Tetragonal PtPdNi2Si2 from first principles

The starting structure is a calculated one from the Open Quantum Materials Database.

Method
Structure relaxed by r2SCAN in our DFT code. Relaxed separately: the hybrid HSE06 (our DFT code).

Computing times, on virtual CPUs of a shared AMD EPYC server
Method | k-points | One run
r2SCAN (our DFT code) | 11×11×6 | 67 s on 1 CPU
rMS-RPBEl (VASP) | 11×11×6 | not given
SCAN (VASP) | 11×11×6 | not given
HSE06 (our DFT code) | 9×9×5 | 55 s on 4 CPUs
PBEsol+DMFT (w2dynamics) | 14×14×8 | not given
One run is the wall time to compute the 6-atom cell from scratch, at fixed geometry with those k-points, plus any analysis of its bands, orbitals and charges, which differs between methods. DMFT's k-points and times are for primitive cells, which can have fewer atoms, and one run covers its bands and all the iterations of its loop.

The properties listed below are for a state with no moment on Ni. The plasma energy is the unscreened one, from the bands' slopes on the Fermi surface, which was sampled on a fine grid of its own, and not on the k-mesh. It is not the plasmon's energy, which is shifted by transitions between bands. Among metals that have been measured, Drude fits to optical data mostly come within 10% of such values for simple and noble metals. They are up to about 40% lower for transition metals and their compounds, and lower still for strongly correlated ones. The mean over directions is a root mean square. Spin-orbit coupling can matter with Pt: in tests on metals with 5d elements, it lowered the plasma energy by 5% typically and 17% at most. The resistivity is only the part that phonons cause in a perfect, ordered crystal, by the Boltzmann equation with harmonic phonons and no thermal expansion. In tests, half of 74 compounds measured 1.1 to 2 times r2SCAN's value, or 1.2 to 2.1 times PBEsol's, in part from their defects. A quarter measured more, carbides often several times as much, and a few about a third less than was computed. Spin-orbit coupling is left out, and can matter with Pt: in tests with Ta, W, Re, Ir and Pt, leaving it out put the resistivity 4 to 36% low. The mean over directions is the inverse of the mean conductivity, and is near a polycrystal's value. HSE06 tends to make a metal's bands too wide and its moments too large, so a GGA is often nearer to measurement.

Structure
{"space_group": "P4mm (No. 99)", "abc_angstrom": [3.542, 3.542, 6.022], "angles": [90, 90, 90], "sites": [["Si", "1a", 0, 0, 0.756], ["Si", "1b", 0.5, 0.5, 0.2419], ["Ni", "2c", 0, 0.5, 0.9997], ["Pd", "1a", 0, 0, 0.3645], ["Pt", "1b", 0.5, 0.5, 0.6361]]}

Properties
Property | r2SCAN | HSE06
Formation energy (eV/atom) | −0.661 | −0.778
Volume per atom (Å³) | 12.59 | 12.48
Resistivity from phonons at 300 K (mean over directions), in μΩ cm | 10.9 | n/a
Drude plasma energy (mean over directions), in eV | 3.66 | n/a

It has no band gap in r2SCAN. It has none in HSE06 either. Dynamical mean-field theory (PBEsol+DMFT in w2dynamics; U = 8.5 eV and J = 0.93 eV on Ni d; U = 5.1 eV and J = 0.7 eV on Pd d) describes the paramagnet at 600 K. Such results depend on U and J. The paramagnet is a Fermi liquid. It has a mass enhancement of 1.1 and no large unscreened d moment.

Stability
At 0 K, r2SCAN finds no imaginary vibration in a supercell of 192 atoms.